InAlS3 (R32)

This crystal was derived from GaAlO3 (R32; itself made from Al2O3 by substitution) by replacing Ga by In, then replacing O by S.

How was it computed?
The geometry is from PBEsol (VASP, 520 eV cutoff) under symmetry constraints. Single-point runs followed with the hybrid HSE06@PBE (GPAW). Values from the machine-learned potential SevenNet-l3i5 follow a separate relaxation.

Computing times, on virtual CPUs of a shared server
Method | k-points | One run
PBEsol (VASP) | 6×6×6 | not given
SCAN (VASP) | 6×6×6 | not given
HSE06@PBE (GPAW) | 3×3×3 | 2.9 min on 4 CPUs
SevenNet-l3i5 | n/a | under 1 s on 1 CPU
One run is the wall time to compute the 10-atom cell from scratch, at fixed geometry with those k-points, plus any analysis of its bands, orbitals and charges, which differs between methods.

The HSE06@PBE k-mesh misses a band edge, which was reached by a step of 0.13 eV along the PBEsol bands. The formation energy's elemental references include the S8 molecule. In PBEsol, the valence edge lies off the points of symmetry and was only roughly located, which at times puts the hole mass 10% or more off.

What does the calculation predict?
Band gap (eV): PBEsol gives 1.49, HSE06@PBE gives 2.53
Formation energy (eV/atom): PBEsol gives −0.813, SevenNet-l3i5 gives −0.752
Volume per atom (Å³): PBEsol gives 19.46, SevenNet-l3i5 gives 20.19
Bulk modulus (GPa): SevenNet-l3i5 gives 84
Harmonic-mean electron mass (m_e): PBEsol gives 0.136
Harmonic-mean hole mass (m_e): PBEsol gives 0.65

In PBEsol the gap is indirect; the valence edge is mainly S p; the conduction edge is mainly In s and S s.

What is known of its stability?
At 0 K, SevenNet-l3i5 finds no imaginary vibration in a supercell of 80 atoms.

Where are the atoms?
The crystal is trigonal (R32). Its primitive cell in POSCAR format:
InAlS3
1.0
1.8235 5.6306 -3.1584
-3.6471 5.6306 0
1.8235 5.6306 3.1584
S Al In
6 2 2
Direct
0.7198 0.2802 0
0.1763 0.5 0.8237
0.2802 0 0.7198
0 0.7198 0.2802
0.5 0.8237 0.1763
0.8237 0.1763 0.5
0.8983 0.8983 0.8983
0.1017 0.1017 0.1017
0.3968 0.3968 0.3968
0.6032 0.6032 0.6032